Relaxed structures: CdZn3SeSTe2

One point defect at a time was put into CdZn3SeSTe2: Se-on-Cd antisite; Se-on-Te antisite. The perfect cell has 32 atoms. Its lattice was held, and the atoms relaxed.

A neutral Se-on-Cd antisite in CdZn3SeSTe2 (Cm), 32-atom cell, relaxed in PBE:
32
Lattice="0.0096 8.4702 -5.9829 -0.0096 8.4702 5.9829 8.5194 0 5.9693" pbc="T T T"
Zn 2.128 6.392 -2.92
Zn 2.128 10.548 -2.92
S 2.434 8.47 -1.745
Se 2.03 4.261 -1.549
Se 6.336 8.47 -1.539
Se 2.03 12.679 -1.549
Zn 4.22 8.47 -0.192
Se 0.759 8.47 0.375
Te 4.223 6.449 1.542
Te 4.223 10.492 1.542
Te 8.462 6.218 1.552
Te 8.462 10.723 1.552
Zn 6.274 2.142 3.138
Zn 6.274 14.799 3.138
Zn 2.129 6.388 3.151
Zn 6.326 6.436 3.156
Zn 6.326 10.504 3.156
Zn 2.129 10.553 3.151
S 6.462 4.239 4.354
S 2.155 8.47 4.397
S 6.462 12.701 4.354
Se 6.296 8.47 4.543
Zn 8.416 4.233 5.725
Zn 4.165 8.47 5.69
Zn 8.416 12.708 5.725
Cd 4.328 4.213 5.826
Cd 4.328 12.727 5.826
Cd 0.059 8.47 5.888
Te 4.22 6.447 7.472
Te 4.22 10.494 7.472
Te 8.474 6.262 7.585
Te 8.474 10.678 7.585

A neutral Se-on-Te antisite in CdZn3SeSTe2 (Cm), 32-atom cell, relaxed in PBE:
32
Lattice="0.0096 8.4702 -5.9829 -0.0096 8.4702 5.9829 8.5194 0 5.9693" pbc="T T T"
Zn 2.15 6.408 -2.85
Zn 2.242 10.522 -2.94
S 2.256 8.486 -1.583
Se 2.049 4.225 -1.532
Cd 0.069 8.477 -0.167
Zn 4.212 8.464 -0.165
Se 4.26 2.027 1.567
Te 0.022 2.198 1.565
Te -0.003 6.275 1.563
Te 8.525 6.274 1.551
Te 4.259 6.412 1.554
Te 4.261 10.51 1.558
Zn 6.299 2.167 3.037
Zn 6.388 6.298 3.13
Zn 2.141 6.432 3.142
Zn 2.121 10.527 3.133
Zn 6.41 10.651 3.126
Zn 6.391 14.745 3.13
Se 6.271 0.012 4.395
Se 2.039 4.223 4.399
S 6.469 4.22 4.392
Se 6.273 8.489 4.447
S 6.472 12.691 4.448
S 2.241 8.494 4.457
Cd 4.301 4.25 5.826
Zn 8.449 4.225 5.802
Cd 0.023 8.478 5.821
Zn 8.476 12.694 5.806
Zn 4.206 8.562 5.909
Cd 4.298 12.605 5.915
Te 4.253 6.457 7.541
Te 8.489 10.665 7.534
